Relaxed structures: InGaAl2P4

In InGaAl2P4, a fraction x of the In atoms was replaced by Sc. Every composition used one cell of 16 atoms with 2 of these sites, and the atoms and the lattice relaxed.

ScInGa2Al4P8 (Pm), relaxed in PBEsol (VASP):
{"group": "Pm", "cell": {"a": 6.41, "b": 3.912, "c": 13.731, "beta": 90.21}, "sites": [["Al", "1a", 0.494, 0, 0.3415], ["Al", "1a", 0.9974, 0, 0.1692], ["Al", "1b", 0.0016, 0.5, 0.9174], ["Al", "1b", 0.4948, 0.5, 0.5814], ["Ga", "1a", 0.4998, 0, 0.8291], ["Ga", "1b", 0.9935, 0.5, 0.4119], ["In", "1a", 0.9947, 0, 0.6667], ["P", "1a", 0.1213, 0, 0.3327], ["P", "1a", 0.1313, 0, 0.8407], ["P", "1a", 0.6008, 0, 0.6647], ["P", "1a", 0.6287, 0, 0.1822], ["P", "1b", 0.1081, 0.5, 0.0844], ["P", "1b", 0.1283, 0.5, 0.5713], ["P", "1b", 0.623, 0.5, 0.4201], ["P", "1b", 0.6326, 0.5, 0.9046], ["Sc", "1b", 0.5102, 0.5, 0.0822]]}

ScGaAl2P4 (Pm), relaxed in r2SCAN (VASP):
{"group": "Pm", "cell": {"a": 6.387, "b": 3.915, "c": 13.911, "beta": 90.1}, "sites": [["Al", "1a", 0.4904, 0, 0.6588], ["Al", "1a", 0.9939, 0, 0.8306], ["Al", "1b", 0.0071, 0.5, 0.0797], ["Al", "1b", 0.4924, 0.5, 0.4188], ["Ga", "1a", 0.5054, 0, 0.1703], ["Ga", "1b", 0.9879, 0.5, 0.5916], ["P", "1a", 0.1175, 0, 0.6697], ["P", "1a", 0.1357, 0, 0.1554], ["P", "1a", 0.604, 0, 0.336], ["P", "1a", 0.625, 0, 0.8166], ["P", "1b", 0.104, 0.5, 0.9141], ["P", "1b", 0.1239, 0.5, 0.4338], ["P", "1b", 0.6159, 0.5, 0.5799], ["P", "1b", 0.6372, 0.5, 0.0946], ["Sc", "1a", 0.0096, 0, 0.3325], ["Sc", "1b", 0.51, 0.5, 0.9176]]}

ScGaAl2P4 (Pm), relaxed in PBEsol (VASP):
{"group": "Pm", "cell": {"a": 6.327, "b": 3.904, "c": 13.936, "beta": 90.12}, "sites": [["Al", "1a", 0.4892, 0, 0.6577], ["Al", "1a", 0.994, 0, 0.8316], ["Al", "1b", 0.0078, 0.5, 0.0801], ["Al", "1b", 0.4929, 0.5, 0.4175], ["Ga", "1a", 0.5063, 0, 0.1699], ["Ga", "1b", 0.9867, 0.5, 0.5927], ["P", "1a", 0.1146, 0, 0.6704], ["P", "1a", 0.1344, 0, 0.1568], ["P", "1a", 0.6072, 0, 0.3348], ["P", "1a", 0.6215, 0, 0.8158], ["P", "1b", 0.1067, 0.5, 0.9148], ["P", "1b", 0.1208, 0.5, 0.4351], ["P", "1b", 0.6141, 0.5, 0.5787], ["P", "1b", 0.6347, 0.5, 0.0937], ["Sc", "1a", 0.0147, 0, 0.3332], ["Sc", "1b", 0.5144, 0.5, 0.9173]]}
